Relaxed structures: Sn5Ge3Si4

In Sn5Ge3Si4, every Si atom was replaced by C or Pb. Each began in the structure of Sn5Ge3Si4, and the atoms and the lattice relaxed within its symmetry.

Sn5Ge3Pb4 (P3m1), unstable to distortion according to a learned potential, relaxed in r2SCAN (VASP):
{"group": "P3m1", "cell": {"a": 4.522, "c": 22.955}, "sites": [["Ge", "1a", 0, 0, 0.4922], ["Ge", "1a", 0, 0, 0.6877], ["Ge", "1c", "2/3", "1/3", 0.8399], ["Pb", "1a", 0, 0, 0.0166], ["Pb", "1a", 0, 0, 0.3724], ["Pb", "1c", "2/3", "1/3", 0.3153], ["Pb", "1c", "2/3", "1/3", 0.9595], ["Sn", "1a", 0, 0, 0.1436], ["Sn", "1a", 0, 0, 0.8047], ["Sn", "1c", "2/3", "1/3", 0.1882], ["Sn", "1c", "2/3", "1/3", 0.5274], ["Sn", "1c", "2/3", "1/3", 0.6526]]}

Sn5Ge3Pb4 (P3m1), unstable to distortion according to a learned potential, relaxed in PBEsol (VASP):
{"group": "P3m1", "cell": {"a": 4.493, "c": 22.915}, "sites": [["Ge", "1a", 0, 0, 0.493], ["Ge", "1a", 0, 0, 0.6874], ["Ge", "1c", "2/3", "1/3", 0.8392], ["Pb", "1a", 0, 0, 0.0168], ["Pb", "1a", 0, 0, 0.3734], ["Pb", "1c", "2/3", "1/3", 0.3151], ["Pb", "1c", "2/3", "1/3", 0.9586], ["Sn", "1a", 0, 0, 0.1434], ["Sn", "1a", 0, 0, 0.8042], ["Sn", "1c", "2/3", "1/3", 0.1884], ["Sn", "1c", "2/3", "1/3", 0.5279], ["Sn", "1c", "2/3", "1/3", 0.6526]]}
